Crystal record: Cd3Pt4Ga (I4/mmm)

Cd3Pt4Ga was modelled from Mg3Pt4Zn (I4/mmm) by replacing Mg by Cd, then replacing Zn by Ga.

The geometry is from r2SCAN (500 eV cutoff) under symmetry constraints. Values from PBEsol and the machine-learned potential PET-OMAD-S follow a separate relaxation.

Computing times, on virtual CPUs of a shared Intel Xeon server
Method | k-points | One run
r2SCAN | 9×9×9 | 2.3 min on 1 CPU
PBEsol | 9×9×9 | 1.8 min on 1 CPU
HSE12 | 7×7×7 | 56 s on 8 CPUs
PET-OMAD-S | n/a | under 1 s on 1 CPU
One run is the wall time to compute the 8-atom cell from scratch, at fixed geometry with those k-points, plus any analysis of its bands, orbitals and charges, which differs between methods.

The density of states is a broadened average over interpolated bands, and can be 20% or more from the value at the Fermi level itself.

The crystal is tetragonal (I4/mmm). Its primitive cell in extended XYZ format, in Å:
8
Lattice="-4.1692 0 0 0 4.1692 0 2.0846 -2.0846 -7.5682" pbc="T T T"
Cd 0 0 0
Cd -2.085 2.085 -3.797
Cd 0 0 -3.771
Ga -2.085 2.085 0
Pt -2.085 0 -5.78
Pt 0 2.085 -1.788
Pt 0 2.085 -5.78
Pt -2.085 0 -1.788

Property | Method and value
Formation energy (eV/atom) | r2SCAN gives −0.441, PBEsol gives −0.389, PET-OMAD-S gives −0.383
Volume per atom (Å³) | r2SCAN gives 16.44, PBEsol gives 16.12, PET-OMAD-S gives 16.16
Bulk modulus (GPa) | PBEsol gives 176, PET-OMAD-S gives 163
Density of states at E_F (states/eV per atom) | r2SCAN gives 0.24, PBEsol gives 0.26
Shear modulus (GPa) | PBEsol gives 55, PET-OMAD-S gives 50
Debye temperature from elasticity (K) | PBEsol gives 252, PET-OMAD-S gives 239
Highest phonon at Γ (cm⁻¹) | r2SCAN gives 192, PBEsol gives 196, PET-OMAD-S gives 196

It has no band gap in r2SCAN. It has none in HSE12 either.

At 0 K, r2SCAN finds no imaginary vibration at the zone centre.